Relaxed structures: BaSr3Zn2

One point defect at a time was put into BaSr3Zn2: Zn vacancy (site 1 of 2); Sr vacancy (site 3 of 3); H interstitial. The perfect cell has 36 atoms. Its lattice was held, and the atoms relaxed.

BaSr3Zn2 (C2/m), relaxed in PBEsol:
{"group": "C2/m", "cell": {"a": 18.966, "b": 4.437, "c": 13.36, "beta": 122.22}, "sites": [["Ba", "4i", 0.1596, 0, 0.2436], ["Sr", "4i", 0.0839, 0.5, 0.9353], ["Sr", "4i", 0.0849, 0.5, 0.4427], ["Sr", "4i", 0.1542, 0, 0.7471], ["Zn", "4i", 0.2344, 0, 0.5371], ["Zn", "4i", 0.2367, 0, 0.0366]]}

A neutral Zn vacancy (site 1 of 2) in BaSr3Zn2 (C2/m), 36-atom cell, relaxed in r2SCAN:
35
Lattice="9.7979 -6.7611 -0.0623 -9.7979 -6.7611 0.0623 -2.2921 6.7611 -11.5722" pbc="T T T"
Zn -7.683 -0.011 -11.156
Zn 2.115 2.265 -11.218
Zn 2.073 -2.254 -11.142
Sr -4.461 4.507 -10.88
Sr -4.425 -4.523 -10.809
Sr -4.425 0.016 -10.809
Ba -0.963 -6.819 -8.749
Sr 2.612 -4.514 -8.69
Ba -0.982 -2.254 -8.654
Sr 2.612 0.006 -8.69
Ba -0.963 2.311 -8.749
Sr -7.11 -2.254 -8.641
Sr 5.843 -2.254 -6.459
Sr -3.88 -4.513 -6.4
Sr -3.88 0.006 -6.4
Zn -0.496 -4.623 -6.283
Zn -0.496 0.116 -6.283
Zn -0.587 -9.015 -6.161
Zn -1.72 -6.776 -5.359
Zn -1.72 2.268 -5.359
Sr 1.611 -2.254 -5.223
Sr 1.685 -6.791 -5.147
Sr -8.113 -4.477 -5.085
Sr -4.93 -6.74 -2.876
Ba -1.299 -4.497 -2.93
Sr 4.867 -4.528 -2.939
Ba -1.299 -0.011 -2.93
Ba -1.353 -9.015 -2.825
Sr -5.022 -2.254 -2.766
Sr 2.134 -2.254 -0.805
Sr 2.106 -11.274 -0.716
Sr 2.106 -6.755 -0.716
Zn -4.41 -9.015 -0.364
Zn 5.364 -6.758 -0.404
Zn -4.434 -4.511 -0.341

A neutral Zn vacancy (site 1 of 2) in BaSr3Zn2 (C2/m), 36-atom cell, relaxed in PBEsol:
35
Lattice="9.4829 -6.6553 0.0297 -9.4829 -6.6553 -0.0297 -2.3254 6.6553 -11.3101" pbc="T T T"
Zn -7.582 -0.011 -10.924
Zn 1.901 2.23 -10.894
Zn 1.869 -2.218 -10.837
Sr -4.363 -4.448 -10.574
Sr -4.363 0.011 -10.574
Sr -4.39 4.437 -10.632
Ba -1.031 -6.698 -8.571
Ba -1.031 2.261 -8.571
Sr -7.015 -2.218 -8.453
Ba -1.015 -2.218 -8.518
Sr 2.42 -4.448 -8.432
Sr 2.42 0.011 -8.432
Sr -3.826 -4.419 -6.305
Sr 5.584 -2.218 -6.295
Sr -3.826 -0.018 -6.305
Zn -0.535 -4.504 -6.14
Zn -0.535 0.067 -6.14
Zn -0.604 -8.874 -6.042
Zn -1.754 -6.667 -5.204
Zn -1.754 2.23 -5.204
Sr 1.578 -6.669 -4.968
Sr -7.905 -4.423 -4.998
Sr 1.52 -2.218 -5.044
Sr -4.748 -6.647 -2.888
Sr 4.735 -4.445 -2.858
Ba -1.292 -4.412 -2.818
Sr -4.864 -2.218 -2.781
Ba -1.292 -0.024 -2.818
Ba -1.298 -8.874 -2.723
Sr 2.037 -2.218 -0.776
Sr 2.022 -11.113 -0.697
Sr 2.022 -6.635 -0.697
Zn -4.224 -8.874 -0.423
Zn 5.246 -6.65 -0.392
Zn -4.237 -4.442 -0.422

A neutral Sr vacancy (site 3 of 3) in BaSr3Zn2 (C2/m), 36-atom cell, relaxed in r2SCAN:
35
Lattice="9.7979 -6.7611 -0.0623 -9.7979 -6.7611 0.0623 -2.2921 6.7611 -11.5722" pbc="T T T"
Zn -7.499 0 -11.324
Zn 2.148 -2.258 -11.203
Zn 2.148 2.258 -11.203
Sr -4.418 -4.579 -10.826
Sr -4.418 4.579 -10.826
Sr 2.776 -4.59 -8.842
Sr -7.022 -2.171 -8.779
Ba -0.962 -2.325 -8.692
Sr 2.606 0 -8.701
Ba -0.962 2.325 -8.692
Ba -1.004 -6.761 -8.633
Sr -3.988 -4.517 -6.38
Sr 5.81 -2.244 -6.442
Sr -3.933 0 -6.397
Zn -0.634 0 -6.22
Zn -0.72 -8.987 -6.058
Zn -0.72 -4.535 -6.058
Zn -1.74 -2.266 -5.361
Zn -1.74 2.266 -5.361
Zn -1.777 -6.761 -5.248
Sr 1.596 -6.761 -5.184
Sr 1.598 -2.312 -5.204
Sr -8.2 -4.449 -5.142
Sr -4.98 -6.761 -2.986
Sr 4.882 -4.528 -2.955
Sr -4.916 -2.233 -2.893
Ba -1.278 0 -2.877
Ba -1.371 -8.967 -2.689
Ba -1.371 -4.556 -2.689
Sr 2.191 -11.3 -0.747
Sr 2.215 -6.761 -0.727
Sr 2.191 -2.223 -0.747
Zn -4.385 -9.039 -0.49
Zn -4.385 -4.483 -0.49
Zn 5.42 -6.761 -0.437

A neutral Sr vacancy (site 3 of 3) in BaSr3Zn2 (C2/m), 36-atom cell, relaxed in PBEsol:
35
Lattice="9.4829 -6.6553 0.0297 -9.4829 -6.6553 -0.0297 -2.3254 6.6553 -11.3101" pbc="T T T"
Zn -7.421 0 -11.044
Zn 1.899 -2.222 -10.862
Zn 1.899 2.222 -10.862
Sr -4.379 -4.51 -10.594
Sr -4.379 4.51 -10.594
Sr -6.943 -2.153 -8.566
Ba -1.038 -6.655 -8.509
Sr 2.54 -4.502 -8.537
Ba -1.039 -2.283 -8.537
Ba -1.039 2.283 -8.537
Sr 2.384 0 -8.428
Sr -3.914 -4.457 -6.3
Sr 5.569 -2.198 -6.271
Sr -3.87 0 -6.339
Zn -0.628 0 -6.099
Zn -0.682 -8.849 -5.989
Zn -0.682 -4.462 -5.989
Zn -1.758 -2.233 -5.22
Zn -1.758 2.233 -5.22
Zn -1.767 -6.655 -5.145
Sr -7.962 -4.392 -5.052
Sr 1.532 -6.655 -5.005
Sr 1.521 -2.263 -5.022
Sr -4.788 -6.655 -2.953
Sr 4.746 -4.45 -2.856
Sr -4.737 -2.205 -2.886
Ba -1.255 0 -2.777
Ba -1.313 -8.83 -2.628
Ba -1.313 -4.481 -2.628
Sr 2.09 -11.123 -0.721
Sr 2.074 -6.655 -0.696
Sr 2.09 -2.187 -0.721
Zn -4.204 -8.889 -0.507
Zn -4.204 -4.421 -0.507
Zn 5.246 -6.655 -0.403

A neutral H interstitial in BaSr3Zn2 (C2/m), 36-atom cell, relaxed in r2SCAN:
37
Lattice="9.7979 -6.7611 -0.0623 -9.7979 -6.7611 0.0623 -2.2921 6.7611 -11.5722" pbc="T T T"
Zn 2.022 -2.195 -11.216
Zn -7.775 0.063 -11.154
Zn 2.032 2.315 -11.158
Sr -4.52 0.043 -10.855
Sr -4.52 4.586 -10.855
Sr -4.542 -4.446 -10.754
Ba -1.075 -6.67 -8.748
Sr 2.567 -4.447 -8.731
Ba -1.075 -2.223 -8.748
Sr 2.548 0.054 -8.662
Ba -1.021 2.315 -8.736
Sr -7.25 -2.186 -8.6
Sr 5.812 -2.19 -6.469
Sr -3.986 0.058 -6.407
Sr -4 -4.447 -6.339
Zn -0.643 -8.947 -6.219
Zn -0.662 -4.447 -6.191
Zn -0.643 0.054 -6.219
Zn -1.763 2.315 -5.501
Zn -1.731 -6.721 -5.369
Zn -1.731 -2.172 -5.369
Sr 1.605 -6.68 -5.191
Sr 1.605 -2.213 -5.191
Sr -8.218 -4.447 -4.968
Ba -1.201 -9.092 -2.852
Ba -1.294 -4.446 -2.857
Sr 4.843 -4.447 -2.898
Ba -1.201 0.199 -2.852
Sr -4.879 -6.751 -2.849
Sr -4.879 -2.142 -2.849
H -9.358 -4.446 -2.748
Sr 2.033 -11.208 -0.902
Sr 2.099 -6.69 -0.75
Sr 2.099 -2.203 -0.75
Zn 5.32 -6.687 -0.383
Zn -4.502 -4.447 -0.381
Zn -4.478 -8.967 -0.321

A neutral H interstitial in BaSr3Zn2 (C2/m), 36-atom cell, relaxed in PBEsol:
37
Lattice="9.4829 -6.6553 0.0297 -9.4829 -6.6553 -0.0297 -2.3254 6.6553 -11.3101" pbc="T T T"
Zn 1.824 -2.161 -10.896
Zn -7.659 0.062 -10.926
Zn 1.836 2.278 -10.858
Sr -4.449 0.046 -10.614
Sr -4.449 4.511 -10.614
Sr -4.459 -4.377 -10.527
Ba -1.125 -6.574 -8.579
Ba -1.125 -2.179 -8.579
Ba -1.105 2.278 -8.58
Sr 2.362 -4.377 -8.452
Sr -7.143 -2.157 -8.438
Sr 2.34 0.059 -8.408
Sr -3.935 -4.377 -6.266
Sr 5.551 -2.148 -6.301
Sr -3.932 0.049 -6.331
Zn -0.648 -8.814 -6.092
Zn -0.654 -4.377 -6.08
Zn -0.648 0.06 -6.092
Zn -1.802 2.278 -5.331
Zn -1.757 -6.614 -5.223
Zn -1.757 -2.14 -5.223
Sr 1.517 -6.591 -5.004
Sr 1.517 -2.163 -5.004
Sr -7.995 -4.377 -4.893
Sr -4.714 -6.632 -2.861
Sr -4.714 -2.121 -2.861
Ba -1.261 -4.377 -2.76
Sr 4.7 -4.377 -2.841
H 0.341 -11.032 -2.688
Ba -1.211 -8.936 -2.743
Ba -1.211 0.182 -2.743
Sr 1.958 -11.032 -0.843
Sr 2.016 -6.588 -0.73
Sr 2.016 -2.166 -0.73
Zn -4.277 -8.828 -0.405
Zn 5.206 -6.581 -0.376
Zn -4.298 -4.377 -0.44
